Relaxed structures: Mn3Fe

Films of Mn3Fe were cut with (0001), (10-10) or (10-11) faces. Each has the bulk's composition, and bare surfaces. Indices refer to the conventional cell of the ordered crystal (P63/mmc). On the hexagonal axes of the simpler crystal in which Mn and Fe aren't told apart, (0001) is of the type {0001}, (10-10) is of the type {10-10} and (10-11) is of the type {10-12}. The in-plane lattice was held at the bulk's, and all atoms relaxed.

Mn3Fe (P63/mmc), relaxed in r2SCAN:
{"group": "P6_3/mmc", "cell": {"a": 4.91, "c": 3.928}, "sites": [["Fe", "2c", "1/3", "2/3", 0.25], ["Mn", "6h", 0.1656, 0.3313, 0.75]]}

The (0001) surface of Mn3Fe (P63/mmc), 11.7 Å film, relaxed in PBEsol:
24
Lattice="4.899 0 0 -2.4495 4.2427 0 0 0 22.7877" pbc="T T F"
Fe 2.45 1.414 6.542
Mn 0 1.417 6.576
Mn -1.222 3.534 6.576
Mn 1.222 3.534 6.576
Mn 1.22 0.704 8.398
Mn 3.679 0.704 8.398
Fe 0 2.828 8.413
Mn 2.45 2.834 8.398
Fe 2.45 1.414 10.429
Mn 0 1.409 10.459
Mn -1.229 3.538 10.459
Mn 1.229 3.538 10.459
Mn 1.22 0.705 12.329
Mn 3.679 0.705 12.329
Mn 2.45 2.834 12.329
Fe 0 2.828 12.359
Mn 0 1.409 14.39
Fe 2.45 1.414 14.375
Mn -1.23 3.538 14.39
Mn 1.23 3.538 14.39
Mn 1.227 0.709 16.212
Mn 3.672 0.709 16.212
Fe 0 2.828 16.245
Mn 2.45 2.826 16.212

The (0001) surface of Mn3Fe (P63/mmc), 11.7 Å film, relaxed in r2SCAN:
24
Lattice="4.9099 0 0 -2.455 4.2521 0 0 0 22.7877" pbc="T T F"
Fe 2.455 1.417 6.514
Mn 0 1.421 6.556
Mn -1.225 3.542 6.556
Mn 1.225 3.542 6.556
Mn 1.224 0.707 8.372
Mn 3.686 0.707 8.372
Fe 0 2.835 8.395
Mn 2.455 2.839 8.372
Fe 2.455 1.417 10.427
Mn 0 1.413 10.461
Mn -1.231 3.545 10.461
Mn 1.231 3.545 10.461
Mn 1.224 0.707 12.326
Mn 3.686 0.707 12.326
Mn 2.455 2.839 12.326
Fe 0 2.835 12.361
Mn 0 1.413 14.415
Fe 2.455 1.417 14.393
Mn -1.231 3.545 14.415
Mn 1.231 3.545 14.415
Mn 1.23 0.71 16.232
Mn 3.679 0.71 16.232
Mn 2.455 2.831 16.232
Fe 0 2.835 16.273

The (10-10) surface of Mn3Fe (P63/mmc), 12.7 Å film, spin-polarized, relaxed in PBEsol (doubtful):
24
Lattice="4.899 0 0 0 3.9152 0 0 0 24.3134" pbc="T T F"
Mn 2.45 0.979 6.533
Fe 0 0.979 6.555
Mn 1.229 2.936 7.238
Mn 3.67 2.936 7.238
Mn 1.236 0.979 8.613
Mn 3.663 0.979 8.613
Fe 0 2.936 9.329
Mn 2.45 2.936 9.326
Mn 0 0.979 10.748
Fe 2.45 0.979 10.739
Mn 1.221 2.936 11.448
Mn 3.678 2.936 11.448
Mn 1.221 0.979 12.865
Mn 3.678 0.979 12.865
Mn 0 2.936 13.565
Fe 2.45 2.936 13.575
Fe 0 0.979 14.985
Mn 2.45 0.979 14.988
Mn 1.236 2.936 15.7
Mn 3.663 2.936 15.7
Mn 1.229 0.979 17.075
Mn 3.67 0.979 17.075
Fe 0 2.936 17.758
Mn 2.45 2.936 17.781

The (10-11) surface of Mn3Fe (P63/mmc), 11.5 Å film, relaxed in PBEsol:
32
Lattice="6.2713 0 0 -1.9135 4.5099 0 0 0 24.0233" pbc="T T F"
Mn 0.704 1.62 6.713
Mn -0.26 3.89 6.713
Mn 2.863 1.215 7.539
Fe 1.854 3.448 7.517
Fe 4.969 2.108 7.862
Mn 3.991 4.354 7.88
Mn 0.867 1.675 8.872
Mn -0.107 3.969 8.872
Mn 4.016 0.38 9.428
Mn 3.064 2.624 9.428
Mn 5.214 2.212 10.283
Fe 4.276 4.475 10.281
Mn 2.133 0.905 10.844
Fe 1.159 3.153 10.816
Mn 4.277 0.493 11.778
Mn 3.327 2.733 11.778
Mn 0.179 1.415 12.246
Mn -0.771 3.655 12.246
Fe 2.346 0.996 13.207
Mn 1.372 3.243 13.179
Mn 4.563 1.936 13.74
Fe 3.587 4.183 13.742
Mn 0.442 1.524 14.595
Mn -0.511 3.768 14.595
Mn 3.613 0.179 15.151
Mn 2.639 2.473 15.151
Mn 3.873 4.304 16.143
Fe 4.808 2.04 16.161
Fe 1.651 0.701 16.507
Mn 0.642 2.933 16.484
Mn 3.766 0.258 17.31
Mn 2.802 2.529 17.31

The (10-11) surface of Mn3Fe (P63/mmc), 11.5 Å film, relaxed in r2SCAN:
32
Lattice="6.2876 0.001 0 -1.9178 4.5199 0 0 0 24.0233" pbc="T T F"
Mn 0.708 1.628 6.716
Mn -0.255 3.898 6.716
Mn 2.932 1.244 7.527
Fe 1.856 3.454 7.491
Fe 4.977 2.112 7.845
Mn 3.971 4.352 7.859
Mn 0.874 1.674 8.852
Mn -0.107 3.985 8.852
Mn 4.025 0.38 9.431
Mn 3.07 2.63 9.431
Mn 5.225 2.217 10.267
Fe 4.283 4.484 10.258
Fe 1.161 3.159 10.809
Mn 2.144 0.91 10.853
Mn 4.288 0.495 11.775
Mn 3.336 2.74 11.775
Mn 0.18 1.419 12.249
Mn -0.772 3.663 12.249
Fe 2.355 0.999 13.215
Mn 1.372 3.249 13.171
Mn 4.578 1.943 13.756
Fe 3.603 4.195 13.765
Mn 0.446 1.528 14.592
Mn -0.509 3.778 14.592
Mn 3.622 0.173 15.171
Mn 2.642 2.484 15.171
Fe 4.826 2.048 16.178
Mn 3.915 4.328 16.165
Fe 1.66 0.704 16.532
Mn 0.584 2.915 16.496
Mn 3.77 0.26 17.307
Mn 2.807 2.531 17.307
